Relaxed structures: In5Ga3Se8

The amount of S in In5Ga3Se8 was varied, by putting it in place of one Se atom (site 8 of 8) in cells of 32 and 16 atoms. In each cell the atoms and the lattice relaxed.

In5Ga3Se8 (Pm), relaxed in r2SCAN+D3(BJ):
{"group": "Pm", "cell": {"a": 6.787, "b": 3.913, "c": 16.634, "beta": 90.05}, "sites": [["Ga", "1a", 0.3321, 0, 0.0825], ["Ga", "1b", 0.5057, 0.5, 0.5846], ["Ga", "1b", 0.8337, 0.5, 0.0825], ["In", "1a", 0.3315, 0, 0.9253], ["In", "1a", 0.996, 0, 0.5805], ["In", "1a", 0.9984, 0, 0.4146], ["In", "1b", 0.5038, 0.5, 0.4262], ["In", "1b", 0.8338, 0.5, 0.9256], ["Se", "1a", 0.3409, 0, 0.3441], ["Se", "1a", 0.3471, 0, 0.6507], ["Se", "1a", 0.6655, 0, 0.8467], ["Se", "1a", 0.666, 0, 0.1474], ["Se", "1b", 0.1658, 0.5, 0.8452], ["Se", "1b", 0.1666, 0.5, 0.1484], ["Se", "1b", 0.8196, 0.5, 0.6581], ["Se", "1b", 0.8267, 0.5, 0.3379]]}

In5Ga3Se8 (Pm), relaxed in rVV10:
{"group": "Pm", "cell": {"a": 6.958, "b": 4.013, "c": 16.464, "beta": 90.04}, "sites": [["Ga", "1a", 0.3319, 0, 0.0848], ["Ga", "1b", 0.5049, 0.5, 0.5868], ["Ga", "1b", 0.8338, 0.5, 0.0849], ["In", "1a", 0.3313, 0, 0.9227], ["In", "1a", 0.9971, 0, 0.583], ["In", "1a", 0.9991, 0, 0.4123], ["In", "1b", 0.5029, 0.5, 0.4236], ["In", "1b", 0.834, 0.5, 0.9232], ["Se", "1a", 0.3406, 0, 0.3395], ["Se", "1a", 0.347, 0, 0.6554], ["Se", "1a", 0.6656, 0, 0.8427], ["Se", "1a", 0.6659, 0, 0.1515], ["Se", "1b", 0.1658, 0.5, 0.8406], ["Se", "1b", 0.1666, 0.5, 0.1529], ["Se", "1b", 0.8199, 0.5, 0.6619], ["Se", "1b", 0.827, 0.5, 0.3341]]}

In5Ga3Se8 (Pm), relaxed in HSE06+D3(BJ):
{"group": "Pm", "cell": {"a": 6.725, "b": 3.882, "c": 16.152, "beta": 90.04}, "sites": [["Ga", "1a", 0.3318, 0, 0.0844], ["Ga", "1b", 0.505, 0.5, 0.5866], ["Ga", "1b", 0.8343, 0.5, 0.0845], ["In", "1a", 0.3311, 0, 0.9232], ["In", "1a", 0.9961, 0, 0.5825], ["In", "1a", 0.9984, 0, 0.4129], ["In", "1b", 0.5032, 0.5, 0.4244], ["In", "1b", 0.8344, 0.5, 0.9236], ["Se", "1a", 0.3409, 0, 0.3399], ["Se", "1a", 0.3465, 0, 0.6549], ["Se", "1a", 0.6657, 0, 0.8428], ["Se", "1a", 0.6661, 0, 0.151], ["Se", "1b", 0.1662, 0.5, 0.8405], ["Se", "1b", 0.1669, 0.5, 0.1526], ["Se", "1b", 0.8202, 0.5, 0.662], ["Se", "1b", 0.8265, 0.5, 0.3341]]}

S substituting for Se (site 8 of 8) in In5Ga3Se8 (Pm), 6.25% S, relaxed in r2SCAN+D3(BJ) (doubtful: differences from other cells or methods may come from unequal k-meshes, smearings or other settings):
32
Lattice="0 -7.8106 0 6.7752 -3.9053 -0.0041 -0.0099 3.9053 16.5856" pbc="T T T"
Ga 5.643 -9.763 1.38
Ga 2.25 -7.813 1.382
Ga 5.647 -5.858 1.379
Ga 2.25 -3.903 1.382
Se 4.512 -7.808 2.464
Se 1.126 -5.858 2.475
Se 4.512 -3.908 2.464
Se 1.124 -1.953 2.484
Se 5.596 -1.953 5.572
S 5.601 -5.858 5.727
Se 2.308 -3.903 5.676
Se 2.308 -0.002 5.676
In 6.751 -7.793 6.842
In 6.751 -3.923 6.842
In 3.429 -5.858 7.038
In 3.411 -1.953 7.051
In 6.742 -7.807 9.604
In 6.742 -3.909 9.604
Ga 3.427 -5.858 9.676
Ga 3.423 -1.953 9.685
Se 2.346 -3.908 10.778
Se 2.346 0.002 10.778
Se 5.55 -5.858 10.908
Se 5.553 -1.953 10.901
Se 4.498 -3.905 14.038
Se 1.112 -1.953 14.02
Se 4.498 -0.001 14.038
Se 1.112 1.953 14.014
In 5.635 -5.858 15.354
In 2.236 -3.907 15.352
In 5.638 -1.953 15.354
In 2.236 0.002 15.352

S substituting for Se (site 8 of 8) in In5Ga3Se8 (Pm), 6.25% S, relaxed in rVV10:
32
Lattice="0 -8.0095 0 6.9464 -4.0048 -0.0026 -0.0065 4.0048 16.4077" pbc="T T T"
Ga 5.787 -10.012 1.406
Ga 2.307 -8.012 1.406
Ga 5.791 -6.007 1.41
Ga 2.307 -4.002 1.406
Se 4.626 -8.007 2.51
Se 1.155 -6.007 2.519
Se 4.626 -4.008 2.51
Se 1.153 -2.002 2.532
Se 2.362 -8.013 5.541
Se 2.362 -4.001 5.541
Se 5.739 -2.002 5.453
S 5.746 -6.007 5.611
In 6.923 -7.988 6.732
In 6.923 -4.026 6.732
In 3.511 -6.007 6.915
In 3.49 -2.002 6.935
In 6.922 -8.006 9.544
In 6.922 -4.008 9.544
Ga 3.51 -6.007 9.606
Ga 3.505 -2.002 9.619
Se 2.407 -4.008 10.739
Se 2.407 0.004 10.739
Se 5.696 -2.002 10.848
Se 5.693 -6.007 10.854
Se 4.618 -4.003 13.823
Se 1.145 -2.002 13.795
Se 4.618 -0.001 13.823
Se 1.145 2.002 13.79
In 2.296 -4.007 15.145
In 2.296 0.002 15.145
In 5.784 -6.007 15.152
In 5.787 -2.002 15.155

S substituting for Se (site 8 of 8) in In5Ga3Se8 (Pm), 6.25% S, relaxed in HSE06+D3(BJ) (doubtful: differences from other cells or methods may come from unequal k-meshes, smearings or other settings):
32
Lattice="0 -7.7373 0 6.7106 -3.8687 -0.0026 -0.0062 3.8687 16.1355" pbc="T T T"
Ga 5.592 -9.672 1.371
Ga 2.228 -7.741 1.372
Ga 5.597 -5.803 1.37
Ga 2.228 -3.865 1.372
Se 4.469 -7.734 2.454
Se 1.117 -5.803 2.469
Se 4.469 -3.872 2.454
Se 1.114 -1.934 2.481
Se 5.542 -1.934 5.368
Se 2.286 -7.74 5.463
S 5.547 -5.803 5.513
Se 2.286 -3.866 5.463
In 6.687 -7.717 6.633
In 6.687 -3.889 6.633
In 3.396 -5.803 6.821
In 3.376 -1.934 6.839
In 6.681 -7.733 9.375
Ga 3.394 -5.803 9.444
In 6.681 -3.873 9.375
Ga 3.388 -1.934 9.457
Se 2.32 -3.872 10.553
Se 2.32 0.004 10.553
Se 5.502 -5.803 10.677
Se 5.506 -1.934 10.668
Se 4.46 -3.868 13.595
Se 1.108 -1.934 13.568
Se 4.46 -0.001 13.595
Se 1.108 1.934 13.56
In 5.589 -5.803 14.909
In 2.217 -3.871 14.904
In 5.593 -1.934 14.908
In 2.217 0.003 14.904

S substituting for Se (site 8 of 8) in In5Ga3Se8 (Pm), 12.5% S, relaxed in r2SCAN+D3(BJ):
16
Lattice="0 -3.8944 0 -6.7528 0 0.0059 0.014 0 -16.5572" pbc="T T T"
Ga -1.109 -1.947 -15.161
Ga -4.488 0 -15.157
Se -5.613 -1.947 -14.058
Se -2.234 0 -14.068
S -1.166 -1.947 -10.865
Se -4.447 0 -10.914
In -0.03 0 -9.751
In -3.33 -1.947 -9.542
In -0.028 0 -6.988
Ga -3.33 -1.947 -6.906
Se -4.409 0 -5.806
Se -1.21 -1.947 -5.677
Se -5.629 -1.947 -2.555
Se -2.255 0 -2.539
In -1.121 -1.947 -1.215
In -4.507 0 -1.215

S substituting for Se (site 8 of 8) in In5Ga3Se8 (Pm), 12.5% S, relaxed in rVV10:
16
Lattice="0 -3.9889 0 -6.9156 0 0.0048 0.0118 0 -16.407" pbc="T T T"
Ga -1.141 -1.994 -14.984
Ga -4.602 0 -14.986
Se -5.753 -1.994 -13.86
Se -2.294 0 -13.869
Se -4.556 0 -10.887
S -1.191 -1.994 -10.822
In -0.029 0 -9.702
In -3.411 -1.994 -9.498
In -0.022 0 -6.888
Ga -3.413 -1.994 -6.81
Se -4.516 0 -5.682
Se -1.236 -1.994 -5.563
Se -5.768 -1.994 -2.607
Se -2.31 0 -2.582
In -1.149 -1.994 -1.238
In -4.62 0 -1.246

S substituting for Se (site 8 of 8) in In5Ga3Se8 (Pm), 12.5% S, relaxed in HSE06+D3(BJ):
16
Lattice="0 -3.863 0 -6.6923 0 0.0049 0.0117 0 -16.0903" pbc="T T T"
Ga -1.102 -1.932 -14.706
Ga -4.453 0 -14.703
Se -5.567 -1.932 -13.602
Se -2.217 0 -13.614
Se -4.405 0 -10.664
S -1.155 -1.932 -10.616
In -0.031 0 -9.504
In -3.299 -1.932 -9.297
In -0.027 0 -6.76
Ga -3.301 -1.932 -6.676
Se -4.374 0 -5.576
Se -1.193 -1.932 -5.452
Se -5.579 -1.932 -2.558
Se -2.236 0 -2.534
In -1.111 -1.932 -1.213
In -4.472 0 -1.215
